Relaxed structures: MoAl5

Films of MoAl5 with (10-10) faces were cut to different thicknesses. Each has the bulk's composition, and bare surfaces. The in-plane lattice was held at the bulk's, and all atoms relaxed.

The (10-10) surface of MoAl5 (P6322), 4.2 Å film, relaxed in PBEsol (GPAW):
12
Lattice="4.8838 0 0 0 8.8304 0 0 0 15.8608" pbc="T T F"
Al 1.494 0.006 6.47
Al 3.39 4.409 6.47
Al 0 6.623 6.462
Mo 0 2.208 6.809
Al 2.442 2.208 7.835
Al 3.988 0 7.93
Al 0.896 4.415 7.93
Al 2.442 6.623 8.026
Mo 0 6.623 9.052
Al 0 2.208 9.399
Al 3.39 4.422 9.391
Al 1.494 8.824 9.391

The (10-10) surface of MoAl5 (P6322), 8.5 Å film, relaxed in PBEsol (GPAW):
24
Lattice="4.8838 0 0 0 8.8304 0 0 0 20.0864" pbc="T T F"
Al 1.541 0.035 6.489
Al 3.343 4.38 6.489
Al 0 6.623 6.511
Mo 0 2.208 6.763
Al 2.442 2.208 7.88
Al 0.844 4.421 7.867
Al 2.442 6.623 7.942
Al 4.04 8.825 7.867
Mo 0 6.623 9.305
Al 1.556 0.021 9.364
Al 0 2.208 9.365
Al 3.328 4.394 9.364
Al 0.886 4.436 10.723
Al 2.442 6.623 10.721
Al 3.998 8.809 10.723
Mo 2.442 2.208 10.781
Al 0 2.208 12.144
Al 1.598 0.005 12.22
Al 3.286 4.41 12.22
Al 0 6.623 12.206
Mo 2.442 6.623 13.323
Al 2.442 2.208 13.575
Al 0.901 4.45 13.597
Al 3.983 8.796 13.597

The (10-10) surface of MoAl5 (P6322), 12.7 Å film, relaxed in PBEsol (GPAW):
36
Lattice="4.8838 0 0 0 8.8304 0 0 0 24.3119" pbc="T T F"
Al 1.536 0.03 6.486
Al 3.348 4.385 6.486
Al 0 6.623 6.511
Mo 0 2.208 6.775
Al 2.442 2.208 7.879
Al 0.847 4.421 7.879
Al 2.442 6.623 7.941
Al 4.037 8.825 7.879
Mo 0 6.623 9.323
Al 1.571 0.019 9.353
Al 0 2.208 9.367
Al 3.312 4.396 9.353
Al 0.844 4.422 10.724
Al 2.442 6.623 10.736
Al 4.04 8.824 10.724
Mo 2.442 2.208 10.776
Al 1.643 0 12.156
Al 0 2.208 12.159
Al 3.241 4.415 12.156
Al 0 6.623 12.153
Mo 2.442 6.623 13.536
Al 4.04 0.007 13.588
Al 2.442 2.208 13.576
Al 0.844 4.409 13.588
Al 0 6.623 14.944
Mo 0 2.208 14.989
Al 3.312 4.434 14.959
Al 1.571 8.812 14.959
Al 4.037 0.006 16.433
Al 2.442 2.208 16.371
Al 0.847 4.409 16.433
Al 2.442 6.623 16.433
Mo 0 6.623 17.537
Al 0 2.208 17.801
Al 3.348 4.445 17.826
Al 1.536 8.801 17.826
